Relaxed structures: CdSnTe3

A uniaxial stress strained CdSnTe3 along [1-100]. Positive strain is tensile. The atoms and the rest of the lattice relaxed, so that the only stress is the imposed one.

CdSnTe3 (R3m), +1.5% uniaxial strain along [1-100], relaxed in PBE (VASP):
{"group": "Cm", "cell": {"a": 7.724, "b": 4.368, "c": 9.553, "beta": 105.88}, "sites": [["Cd", "2a", 0.404, 0, 0.2082], ["Sn", "2a", 0.0998, 0.5, 0.7996], ["Te", "2a", 0.0009, 0, 0.0068], ["Te", "2a", 0.2077, 0, 0.6212], ["Te", "2a", 0.2876, 0.5, 0.3642]]}

CdSnTe3 (R3m), +3% uniaxial strain along [1-100], relaxed in PBE (VASP):
{"group": "Cm", "cell": {"a": 7.838, "b": 4.345, "c": 9.521, "beta": 106.07}, "sites": [["Cd", "2a", 0.4053, 0, 0.2087], ["Sn", "2a", 0.1001, 0.5, 0.7995], ["Te", "2a", 0.2095, 0, 0.6211], ["Te", "2a", 0.2857, 0.5, 0.3639], ["Te", "2a", 0.4993, 0.5, 0.0068]]}

CdSnTe3 (R3m), +4.5% uniaxial strain along [1-100], relaxed in PBE (VASP):
{"group": "Cm", "cell": {"a": 7.952, "b": 4.326, "c": 9.474, "beta": 105.79}, "sites": [["Cd", "2a", 0.4088, 0, 0.21], ["Sn", "2a", 0.1005, 0.5, 0.7993], ["Te", "2a", 0.212, 0, 0.6211], ["Te", "2a", 0.2849, 0.5, 0.3635], ["Te", "2a", 0.4939, 0.5, 0.0061]]}

CdSnTe3 (R3m), +4.5% uniaxial strain along [1-100], other dimensions held, relaxed in PBE (VASP):
{"group": "Cm", "cell": {"a": 7.952, "b": 4.393, "c": 9.604, "beta": 106.02}, "sites": [["Cd", "2a", 0.0481, 0.5, 0.7835], ["Sn", "2a", 0.4214, 0, 0.2022], ["Te", "2a", 0.0497, 0, 0.002], ["Te", "2a", 0.1615, 0, 0.6325], ["Te", "2a", 0.3193, 0.5, 0.3797]]}
